Computed properties of AlWN2 (P-3m1)

This crystal was derived from CrMoN2 (P-3m1; itself made from MoN by substitution) by replacing Cr by Al, then replacing Mo by W.

How was it computed?
PBEsol: plane-wave DFT (VASP), gave the structure
PET-OMat-S: machine-learned potential, relaxed for itself

Computing times, on virtual CPUs of a shared server
Method | k-points | One run
PBEsol (VASP) | 15×15×7 | not given
SCAN (GPAW) | 15×15×7 | 3.7 min on 2 CPUs
PET-OMat-S | n/a | under 1 s on 1 CPU
One run is the wall time to compute the 4-atom cell from scratch, at fixed geometry with those k-points, plus any analysis of its bands, orbitals and charges, which differs between methods.

A machine-learned potential finds that this structure, once disturbed, distorts and gains at least 8 meV per atom. The density of states is a broadened average over interpolated bands, and can be 20% or more from the value at the Fermi level itself. The Fermi velocity is from interpolated bands, which at times puts it 10 to 20% too low.

Where are the atoms?
The crystal is trigonal (P-3m1). Its primitive cell in extended XYZ format, in Å:
4
Lattice="2.4428 1.4104 0 -2.4428 1.4104 0 0 0 5.331" pbc="T T T"
N 0.814 1.41 1.492
N -0.814 1.41 3.839
Al 0 0 2.666
W 0 0 0

What is known of its stability?
At 0 K, PET-OMat-S finds it unstable, with imaginary vibration in a supercell of 32 atoms (down to 108i cm⁻¹).

What does the calculation predict?
Formation energy (eV/atom): PBEsol gives −0.782, PET-OMat-S gives −0.675
Volume per atom (Å³): PBEsol gives 9.18, PET-OMat-S gives 9.38
Bulk modulus (GPa): PET-OMat-S gives 309
Density of states at E_F (states/eV per atom): PBEsol gives 0.23
Mean Fermi velocity (10⁵ m/s): PBEsol gives 7.3

It has no band gap in PBEsol, and the states at the Fermi level are mainly W d. Local-orbital vdW-DF-C09 in the program SIESTA disagrees on the formation energy, giving −1.010 eV/atom.